Trigonal Ga5Bi from first principles

Ga5Bi was modelled from In5Bi (R-3m; itself made from Mg2Pb by substitution) by replacing In by Ga.

We optimised the atoms and lattice with plane-wave PBE in VASP, keeping the symmetry.

Computing times, on virtual CPUs of a shared server
Method | k-points | One run
PBE (VASP) | 10×10×10 | 2.5 min on 2 CPUs
One run is the wall time to compute the 6-atom cell from scratch, at fixed geometry with those k-points, plus any analysis of its bands, orbitals and charges, which differs between methods.

The cell's proportions changed by 33% as it relaxed. The density of states is a broadened average over interpolated bands, and can be 20% or more from the value at the Fermi level itself.

The crystal is trigonal (R-3m). Its primitive cell in JSON:
{"lattice_angstrom": [[2.0996, 3.6365, 0.0], [-4.1991, 0.0, 0.0], [0.0, -2.4244, 9.0937]], "species": ["Ga", "Ga", "Ga", "Ga", "Ga", "Bi"], "fractional": [[0.2391, 0.1196, 0.3587], [0.7994, 0.3997, 0.1991], [0.2006, 0.6003, 0.8009], [0.7609, 0.8804, 0.6413], [0.0, 0.5, 0.5], [0.0, 0.0, 0.0]]}

In PBE it is unstable against its elements.

Property | PBE
Formation energy (eV/atom) | 0.073
Volume per atom (Å³) | 23.14
Density of states at E_F (states/eV per atom) | 0.42

It has no band gap in PBE, and the states at the Fermi level are mainly Ga p and Ga s. The machine-learned potential PET-OMat-S has no result, as it relaxes the crystal to another structure.